Relaxed structures: MgNb2O6

In MgNb2O6, one Nb atom in 8 (site 1 of 2) was replaced by W or Ir. All runs used one cell of 36 atoms, in which the atoms and the lattice relaxed.

W substituting for Nb (site 1 of 2) in MgNb2O6 (P-421m), 1 in 8, spin-polarized, relaxed in PBEsol (Quantum ESPRESSO):
36
Lattice="4.7064 -4.7064 0 4.7165 4.7165 0 -4.7114 -0.005 9.2992" pbc="T T T"
Mg -0.02 -0.02 0.098
Mg 4.691 -0.015 0.076
O 3.268 -1.438 0.189
O 1.404 1.404 0.198
O 6.114 1.408 0.189
O 3.272 3.272 0.198
Nb 2.338 2.338 1.448
Nb 2.333 -2.373 1.454
O 3.735 -3.775 1.778
O 0.931 -0.971 1.778
O 5.65 -0.974 1.792
O 3.733 0.944 1.792
O 3.27 -1.437 3.23
Nb -0.02 -0.02 3.157
Nb 4.691 -0.015 3.157
O 6.113 1.407 3.23
O 1.408 1.408 3.298
O 3.268 3.268 3.298
O 0.913 -0.953 4.697
O 5.641 -0.964 4.679
O -0.953 0.913 4.697
O 3.742 0.934 4.679
W 2.338 2.338 4.75
Nb 2.333 -2.373 4.759
O 1.373 -3.334 6.128
O -1.431 -1.431 6.092
O 3.293 -1.413 6.128
O 1.391 1.391 6.092
Nb -0.02 -0.02 6.438
Nb 4.691 -0.015 6.468
O 0.913 -0.953 7.714
O -0.953 0.913 7.714
O 3.755 0.921 7.724
O 0.921 3.755 7.724
Mg 2.333 -2.373 7.814
Mg 2.338 2.338 7.831

Ir substituting for Nb (site 1 of 2) in MgNb2O6 (P-421m), 1 in 8, spin-polarized, relaxed in PBEsol (Quantum ESPRESSO):
36
Lattice="4.6948 -4.6948 0 4.6936 4.6936 0 -4.6942 0.0006 9.3247" pbc="T T T"
Mg -0.02 -0.02 0.106
Mg 4.674 -0.021 0.064
O 3.261 -1.434 0.192
O 1.393 1.393 0.203
O 6.088 1.393 0.192
O 3.26 3.26 0.203
Nb 2.327 -2.367 1.448
Nb 2.327 2.327 1.46
O 3.726 -3.767 1.794
O 0.928 -0.968 1.794
O 5.621 -0.968 1.793
O 3.727 0.927 1.793
O 3.258 -1.437 3.238
Nb -0.02 -0.02 3.174
Nb 4.674 -0.021 3.155
O 6.09 1.395 3.238
O 1.401 1.401 3.252
O 3.252 3.252 3.252
O 0.912 -0.952 4.699
O 5.636 -0.982 4.69
O -0.952 0.912 4.699
O 3.713 0.941 4.69
Ir 2.327 2.327 4.742
Nb 2.327 -2.367 4.771
O 1.372 -3.323 6.139
O 3.283 -1.412 6.139
O -1.429 -1.429 6.172
O 1.389 1.389 6.172
Nb -0.02 -0.02 6.46
Nb 4.674 -0.021 6.503
O 0.915 -0.955 7.736
O -0.955 0.915 7.736
Mg 2.327 -2.367 7.847
O 3.747 0.906 7.761
Mg 2.327 2.327 7.811
O 0.906 3.747 7.761
